Relaxed structures: Al2BP3

The amount of Se in Al2BP3 was varied, by putting it in place of one P atom (next to 4 Al) in cells of 24 and 12 atoms. In each cell the atoms and the lattice relaxed.

Se substituting for P (next to 4 Al) in Al2BP3 (P3m1), 8.33% Se, relaxed in r2SCAN (VASP):
{"group": "P3m1", "cell": {"a": 7.326, "c": 9.15}, "sites": [["Al", "1a", 0, 0, 0.6936], ["Al", "1b", "1/3", "2/3", 0.3167], ["Al", "3d", 0.3533, 0.1766, 0.3134], ["Al", "3d", 0.5005, 0.0009, 0.6795], ["B", "1c", "2/3", "1/3", 0.9939], ["B", "3d", 0.1674, 0.3349, 0.9947], ["P", "1b", "1/3", "2/3", 0.0595], ["P", "1c", "2/3", "1/3", 0.7778], ["P", "3d", 0.0034, 0.5017, 0.4222], ["P", "3d", 0.1684, 0.3367, 0.7787], ["P", "3d", 0.3337, 0.1668, 0.0578], ["Se", "1a", 0, 0, 0.4198]]}

Se substituting for P (next to 4 Al) in Al2BP3 (P3m1), 8.33% Se, relaxed in PBEsol (VASP):
{"group": "P3m1", "cell": {"a": 7.271, "c": 9.192}, "sites": [["Al", "1a", 0, 0, 0.6924], ["Al", "1b", "1/3", "2/3", 0.3144], ["Al", "3d", 0.3538, 0.1769, 0.312], ["Al", "3d", 0.5007, 0.0013, 0.6788], ["B", "1c", "2/3", "1/3", 0.9945], ["B", "3d", 0.1674, 0.3347, 0.9951], ["P", "1b", "1/3", "2/3", 0.058], ["P", "1c", "2/3", "1/3", 0.7803], ["P", "3d", 0.0042, 0.5021, 0.4233], ["P", "3d", 0.1687, 0.3373, 0.7808], ["P", "3d", 0.3335, 0.1667, 0.0566], ["Se", "1a", 0, 0, 0.4206]]}

Se substituting for P (next to 4 Al) in Al2BP3 (P3m1), 16.7% Se, relaxed in r2SCAN (VASP):
12
Lattice="1.8049 -3.1261 0 -3.6097 0 0 0 0 -18.8321" pbc="T T T"
B 0 0 -18.631
P 0 0 -16.664
Al 0 -2.084 -15.718
P 0 -2.084 -13.378
Al -1.805 -1.042 -12.447
P -1.805 -1.042 -10.072
B 0 0 -9.464
P 0 0 -7.469
Al 0 -2.084 -6.573
Se 0 -2.084 -4.092
Al -1.805 -1.042 -2.766
P -1.805 -1.042 -0.427

Se substituting for P (next to 4 Al) in Al2BP3 (P3m1), 16.7% Se, relaxed in PBEsol (VASP):
12
Lattice="1.7941 -3.1075 0 -3.5882 0 0 0 0 -18.8917" pbc="T T T"
B 0 0 -18.698
P 0 0 -16.738
Al 0 -2.072 -15.763
P 0 -2.072 -13.427
Al -1.794 -1.036 -12.47
P -1.794 -1.036 -10.093
B 0 0 -9.502
P 0 0 -7.515
Al 0 -2.072 -6.588
Se 0 -2.072 -4.109
Al -1.794 -1.036 -2.76
P -1.794 -1.036 -0.411
